Relaxed structures: PdAgO2

In PdAgO2, a fraction x of the Pd atoms was replaced by Ni. Every composition used one cell of 8 atoms with 2 of these sites, and the atoms and the lattice relaxed.

PdAgO2 (P2/m), relaxed in optPBE-vdW (VASP):
{"group": "P2/m", "cell": {"a": 6.276, "b": 3.069, "c": 6.441, "beta": 117.47}, "sites": [["Ag", "1a", 0, 0, 0], ["Ag", "1c", 0, 0, 0.5], ["O", "2m", 0.26, 0, 0.3596], ["O", "2n", 0.4046, 0.5, 0.7656], ["Pd", "1d", 0.5, 0, 0], ["Pd", "1h", 0.5, 0.5, 0.5]]}

PdAgO2 (P2/m), relaxed in HSE06 (our DFT code):
{"group": "P2/m", "cell": {"a": 6.258, "b": 3.015, "c": 6.31, "beta": 117.56}, "sites": [["Ag", "1a", 0, 0, 0], ["Ag", "1c", 0, 0, 0.5], ["O", "2m", 0.2688, 0, 0.3608], ["O", "2n", 0.4103, 0.5, 0.7645], ["Pd", "1d", 0.5, 0, 0], ["Pd", "1h", 0.5, 0.5, 0.5]]}

NiPdAg2O4 (P2/m), relaxed in PBEsol (our DFT code):
{"group": "P2/m", "cell": {"a": 6.108, "b": 2.87, "c": 6.27, "beta": 115.75}, "sites": [["Ag", "1a", 0, 0, 0], ["Ag", "1d", 0.5, 0, 0], ["Ni", "1c", 0, 0, 0.5], ["O", "2m", 0.3588, 0, 0.2566], ["O", "2n", 0.2135, 0.5, 0.5825], ["Pd", "1h", 0.5, 0.5, 0.5]]}

NiPdAg2O4 (P2/m), relaxed in optPBE-vdW (VASP):
{"group": "P2/m", "cell": {"a": 6.237, "b": 2.925, "c": 6.381, "beta": 115.7}, "sites": [["Ag", "1a", 0, 0, 0], ["Ag", "1d", 0.5, 0, 0], ["Ni", "1c", 0, 0, 0.5], ["O", "2m", 0.3582, 0, 0.258], ["O", "2n", 0.2138, 0.5, 0.5844], ["Pd", "1h", 0.5, 0.5, 0.5]]}

NiPdAg2O4 (P2/m), relaxed in HSE06 (our DFT code):
{"group": "P2/m", "cell": {"a": 6.124, "b": 2.896, "c": 6.317, "beta": 116.35}, "sites": [["Ag", "1a", 0, 0, 0], ["Ag", "1d", 0.5, 0, 0], ["Ni", "1c", 0, 0, 0.5], ["O", "2m", 0.3602, 0, 0.2664], ["O", "2n", 0.2174, 0.5, 0.5766], ["Pd", "1h", 0.5, 0.5, 0.5]]}

NiAgO2 (P2/m), unstable to distortion according to a learned potential, relaxed in r2SCAN (our DFT code):
{"group": "P2/m", "cell": {"a": 5.947, "b": 2.793, "c": 6.116, "beta": 115.39}, "sites": [["Ag", "1a", 0, 0, 0], ["Ag", "1d", 0.5, 0, 0], ["Ni", "1c", 0, 0, 0.5], ["Ni", "1h", 0.5, 0.5, 0.5], ["O", "2m", 0.3633, 0, 0.2789], ["O", "2n", 0.2244, 0.5, 0.5841]]}

NiAgO2 (P2/m), unstable to distortion according to a learned potential, relaxed in PBEsol (our DFT code):
{"group": "P2/m", "cell": {"a": 5.943, "b": 2.795, "c": 6.062, "beta": 115.71}, "sites": [["Ag", "1a", 0, 0, 0], ["Ag", "1d", 0.5, 0, 0], ["Ni", "1c", 0, 0, 0.5], ["Ni", "1h", 0.5, 0.5, 0.5], ["O", "2m", 0.3648, 0, 0.2735], ["O", "2n", 0.2221, 0.5, 0.5792]]}

NiAgO2 (P2/m), unstable to distortion according to a learned potential, relaxed in optPBE-vdW (VASP):
{"group": "P2/m", "cell": {"a": 6.071, "b": 2.844, "c": 6.18, "beta": 115.69}, "sites": [["Ag", "1a", 0, 0, 0], ["Ag", "1d", 0.5, 0, 0], ["Ni", "1c", 0, 0, 0.5], ["Ni", "1h", 0.5, 0.5, 0.5], ["O", "2m", 0.3641, 0, 0.2746], ["O", "2n", 0.2221, 0.5, 0.5818]]}

NiAgO2 (P2/m), unstable to distortion according to a learned potential, relaxed in HSE06 (our DFT code):
{"group": "P2/m", "cell": {"a": 5.928, "b": 2.803, "c": 6.153, "beta": 116.08}, "sites": [["Ag", "1a", 0, 0, 0], ["Ag", "1d", 0.5, 0, 0], ["Ni", "1c", 0, 0, 0.5], ["Ni", "1h", 0.5, 0.5, 0.5], ["O", "2m", 0.3643, 0, 0.2836], ["O", "2n", 0.2276, 0.5, 0.5789]]}
